Ta10Nb2Ru3 (Cm)

This crystal was modelled from V4Ru (R-3m) by replacing V by Nb, then replacing 83.3% of the Nb by Ta in an ordered pattern.

We optimised the atoms and lattice with plane-wave r2SCAN in our DFT code, keeping the symmetry. We then ran the hybrid HSE06 (our DFT code) and the hybrid HISS (our DFT code) on the result. For comparison we relaxed it with the machine-learned potential MACE-MPA-0.

Computing times, on virtual CPUs of a shared AMD EPYC server
Method | k-points | One run
r2SCAN (our DFT code) | 7×7×7 | 3.3 min on 2 CPUs
r2SCAN (VASP) | 7×7×7 | not given
r2SCAN+D3(BJ) (our DFT code) | 7×7×7 | 2.5 min on 2 CPUs
HSE06 (our DFT code) | 7×7×7 | 2.1 min on 16 CPUs
HISS (our DFT code) | 7×7×7 | 3.6 min on 16 CPUs
MACE-MPA-0 | n/a | under 1 s on 1 CPU
One run is the wall time to compute the 15-atom cell from scratch, at fixed geometry with those k-points, plus any analysis of its bands, orbitals and charges, which differs between methods.

HSE06 tends to make a metal's bands too wide and its moments too large, so a GGA is often nearer to measurement. HISS tends to make a metal's bands too wide and its moments too large, so a GGA is often nearer to measurement. HISS is a doubly range-separated hybrid on PBE, with exact exchange only at middle range. The density of states is a broadened average over interpolated bands, and can be 20% or more from the value at the Fermi level itself.

The crystal is monoclinic, Cm (No. 8), with a = 7.909 Å, b = 13.693 Å, c = 5.381 Å, β = 119.4°. Its sites are Ta 2a (0.805, 0, 0.414), 2a (0.196, 0, 0.584), 4b (0.194, 0.3326, 0.584), 2a (0.605, 0, 0.811), 4b (0.103, 0.1662, 0.811), 2a (0.398, 0, 0.195), 4b (0.398, 0.3328, 0.195); Nb 4b (0.303, 0.1665, 0.409); Ru 2a (0.999, 0, 0.998), 4b (0.000, 0.3337, 0.000).

Property | Method and value
Formation energy (eV/atom) | r2SCAN gives −0.238, MACE-MPA-0 gives −0.199
Volume per atom (Å³) | r2SCAN gives 16.93, MACE-MPA-0 gives 17.16
Bulk modulus (GPa) | MACE-MPA-0 gives 257
Density of states within 0.4 eV of E_F (states/eV per atom) | r2SCAN gives 0.61, HSE06 gives 0.51, HISS gives 0.50

It has no band gap in r2SCAN, and the states at the Fermi level are mainly Ta d. It has none in HSE06 or HISS either.

At 0 K, MACE-MPA-0 finds no imaginary vibration in a supercell of 30 atoms. Its r2SCAN energy of mixing from Nb4Ru and Ta4Ru in the R-3m structure is −17 meV/atom.